Relaxed structures: Zn2SnGeO6

In Zn2SnGeO6, every Zn atom was replaced by Mg or Cd. Each began in the structure of Zn2SnGeO6, and the atoms and the lattice relaxed within its symmetry.

Zn2SnGeO6 (R3), relaxed in PBE (VASP):
{"group": "R3", "cell": {"a": 5.223, "c": 13.77}, "sites": [["Ge", "3a", 0, 0, 0.5004], ["O", "9b", 0.0016, 0.6308, 0.7645], ["O", "9b", 0.0157, 0.2983, 0.5921], ["Sn", "3a", 0, 0, 0.9977], ["Zn", "3a", 0, 0, 0.2169], ["Zn", "3a", 0, 0, 0.7205]]}

Zn2SnGeO6 (R3), relaxed in r2SCAN (our DFT code):
{"group": "R3", "cell": {"a": 5.143, "c": 13.558}, "sites": [["Ge", "3a", 0, 0, 0.499], ["O", "9b", 0.0375, 0.704, 0.5693], ["O", "9b", 0.0511, 0.3671, 0.0751], ["Sn", "3a", 0, 0, 0.0017], ["Zn", "3a", 0, 0, 0.2787], ["Zn", "3a", 0, 0, 0.7822]]}

Zn2SnGeO6 (R3), relaxed in AM05 (SIESTA):
{"group": "R3", "cell": {"a": 5.195, "c": 13.622}, "sites": [["Ge", "3a", 0, 0, 0.5011], ["O", "9b", 0.0365, 0.6963, 0.5675], ["O", "9b", 0.049, 0.3751, 0.0728], ["Sn", "3a", 0, 0, 0.0053], ["Zn", "3a", 0, 0, 0.2813], ["Zn", "3a", 0, 0, 0.786]]}

Mg2SnGeO6 (R3), relaxed in r2SCAN (our DFT code):
{"group": "R3", "cell": {"a": 5.114, "c": 13.62}, "sites": [["Ge", "3a", 0, 0, 0.5006], ["Mg", "3a", 0, 0, 0.2071], ["Mg", "3a", 0, 0, 0.7098], ["O", "9b", 0.0058, 0.6348, 0.7679], ["O", "9b", 0.01, 0.2946, 0.5957], ["Sn", "3a", 0, 0, 0.9969]]}

Mg2SnGeO6 (R3), relaxed in AM05 (SIESTA):
{"group": "R3", "cell": {"a": 5.19, "c": 13.719}, "sites": [["Ge", "3a", 0, 0, 0.4986], ["Mg", "3a", 0, 0, 0.2066], ["Mg", "3a", 0, 0, 0.7102], ["O", "9b", 0.0041, 0.2894, 0.5966], ["O", "9b", 0.01, 0.639, 0.7687], ["Sn", "3a", 0, 0, 0.9938]]}

Cd2SnGeO6 (R3), relaxed in PBE (VASP):
{"group": "R3", "cell": {"a": 5.483, "c": 13.68}, "sites": [["Cd", "3a", 0, 0, 0.265], ["Cd", "3a", 0, 0, 0.7645], ["Ge", "3a", 0, 0, 0.5004], ["O", "9b", 0.008, 0.6015, 0.2414], ["O", "9b", 0.0798, 0.3569, 0.0799], ["Sn", "3a", 0, 0, 0.0011]]}

Cd2SnGeO6 (R3), relaxed in AM05 (SIESTA):
{"group": "R3", "cell": {"a": 5.467, "c": 13.516}, "sites": [["Cd", "3a", 0, 0, 0.2346], ["Cd", "3a", 0, 0, 0.7337], ["Ge", "3a", 0, 0, 0.4984], ["O", "9b", 0.0277, 0.4113, 0.2545], ["O", "9b", 0.0686, 0.7296, 0.0926], ["Sn", "3a", 0, 0, 0.9973]]}

Cd2SnGeO6 (R3), held on the lattice of Zn2SnGeO6, relaxed in PBE (VASP):
{"group": "R3", "cell": {"a": 5.223, "c": 13.77}, "sites": [["Cd", "3a", 0, 0, 0.2627], ["Cd", "3a", 0, 0, 0.7661], ["Ge", "3a", 0, 0, 0.4992], ["O", "9b", 0.0071, 0.5965, 0.2411], ["O", "9b", 0.0834, 0.3545, 0.0811], ["Sn", "3a", 0, 0, 0.0002]]}

Cd2SnGeO6 (R3), held on the lattice of Zn2SnGeO6, relaxed in r2SCAN (our DFT code):
{"group": "R3", "cell": {"a": 5.143, "c": 13.558}, "sites": [["Cd", "3a", 0, 0, 0.2361], ["Cd", "3a", 0, 0, 0.7399], ["Ge", "3a", 0, 0, 0.501], ["O", "9b", 0.0195, 0.4178, 0.2512], ["O", "9b", 0.0796, 0.738, 0.0915], ["Sn", "3a", 0, 0, 0.0002]]}

Cd2SnGeO6 (R3), held on the lattice of Zn2SnGeO6, relaxed in AM05 (SIESTA):
{"group": "R3", "cell": {"a": 5.195, "c": 13.622}, "sites": [["Cd", "3a", 0, 0, 0.2327], ["Cd", "3a", 0, 0, 0.736], ["Ge", "3a", 0, 0, 0.4997], ["O", "9b", 0.0252, 0.415, 0.2532], ["O", "9b", 0.073, 0.7351, 0.0929], ["Sn", "3a", 0, 0, 0.9984]]}
